VHf7Si8 (Pmmm)

VHf7Si8 was built from ZrTi7Si8 (Pmm2; itself made from TiSi by substitution) by replacing Ti by Hf, then replacing Zr by V.

How was it computed?
The geometry is from r2SCAN (VASP, 500 eV cutoff) under symmetry constraints. Single-point runs followed with all-electron PBE (FLEUR). Values from PBEsol (VASP) and the machine-learned potential PET-OMAD-S follow a separate relaxation.

Computing times, on virtual CPUs of a shared server
Method | k-points | One run
r2SCAN (VASP) | 9×5×4 | not given
PBEsol (VASP) | 9×5×4 | not given
PBE (FLEUR) | 9×5×4 | 8.7 min on 8 CPUs
MS2 (VASP) | 9×5×4 | not given
PET-OMAD-S | n/a | under 1 s on 1 CPU
One run is the wall time to compute the 16-atom cell from scratch, at fixed geometry with those k-points, plus any analysis of its bands, orbitals and charges, which differs between methods.

A machine-learned potential finds that this structure, once disturbed, distorts and gains at least 325 meV per atom. The density of states is a broadened average over interpolated bands, and can be 20% or more from the value at the Fermi level itself.

Where are the atoms?
data_VHf7Si8
_symmetry_space_group_name_H-M 'Pmmm'
_symmetry_Int_Tables_number 47
_cell_length_a 3.795
_cell_length_b 7.557
_cell_length_c 9.439
_cell_angle_alpha 90
_cell_angle_beta 90
_cell_angle_gamma 90
loop_
_atom_site_label
_atom_site_fract_x
_atom_site_fract_y
_atom_site_fract_z
Si1 0 0.2627 0
Si2 0.5 0.2519 0.2434
Si3 0 0.2501 0.5
Hf1 0 0.5 0.239
Hf2 0.5 0 0
Hf3 0 0 0.2459
Hf4 0.5 0.5 0.5
Hf5 0.5 0 0.5
V1 0.5 0.5 0

What does the calculation predict?
Property | r2SCAN | PBEsol | PET-OMAD-S | PBE
Formation energy (eV/atom) | −0.402 | −0.491 | −0.487 | n/a
Volume per atom (Å³) | 16.92 | 16.48 | 16.66 | n/a
Density of states within 0.4 eV of E_F (states/eV per atom) | 0.48 | 0.55 | n/a | 0.55

It has no band gap in r2SCAN.

What is known of its stability?
At 0 K, PET-OMAD-S finds it unstable against strain.